Relaxed structures: RhCuAl2

Biaxial strain was applied to RhCuAl2 in the (001) plane. Positive strain is tensile. The atoms and the rest of the lattice relaxed, so that the only stress is the imposed one.

RhCuAl2 (P4mm), -2% biaxial strain in the (001) plane, relaxed in PBE (Quantum ESPRESSO) (doubtful):
{"group": "P4mm", "cell": {"a": 3.194, "c": 5.371}, "sites": [["Al", "1a", 0, 0, 0.4749], ["Al", "1b", 0.5, 0.5, 0.7767], ["Cu", "1a", 0, 0, 0.9763], ["Rh", "1b", 0.5, 0.5, 0.2721]]}

RhCuAl2 (P4mm), -1% biaxial strain in the (001) plane, relaxed in PBE (Quantum ESPRESSO) (doubtful):
{"group": "P4mm", "cell": {"a": 3.227, "c": 5.321}, "sites": [["Al", "1a", 0, 0, 0.4742], ["Al", "1b", 0.5, 0.5, 0.7768], ["Cu", "1a", 0, 0, 0.9762], ["Rh", "1b", 0.5, 0.5, 0.2728]]}

RhCuAl2 (P4mm), +1% biaxial strain in the (001) plane, relaxed in PBE (Quantum ESPRESSO) (doubtful):
{"group": "P4mm", "cell": {"a": 3.292, "c": 5.237}, "sites": [["Al", "1a", 0, 0, 0.4728], ["Al", "1b", 0.5, 0.5, 0.777], ["Cu", "1a", 0, 0, 0.9761], ["Rh", "1b", 0.5, 0.5, 0.274]]}

RhCuAl2 (P4mm), +2% biaxial strain in the (001) plane, relaxed in PBE (Quantum ESPRESSO) (doubtful):
{"group": "P4mm", "cell": {"a": 3.325, "c": 5.2}, "sites": [["Al", "1a", 0, 0, 0.4724], ["Al", "1b", 0.5, 0.5, 0.7772], ["Cu", "1a", 0, 0, 0.976], ["Rh", "1b", 0.5, 0.5, 0.2745]]}

RhCuAl2 (P4mm), +2% biaxial strain in the (001) plane, other dimensions held, relaxed in PBE (Quantum ESPRESSO) (doubtful):
{"group": "P4mm", "cell": {"a": 3.325, "c": 5.277}, "sites": [["Al", "1a", 0, 0, 0.4713], ["Al", "1b", 0.5, 0.5, 0.7776], ["Cu", "1a", 0, 0, 0.976], ["Rh", "1b", 0.5, 0.5, 0.2751]]}
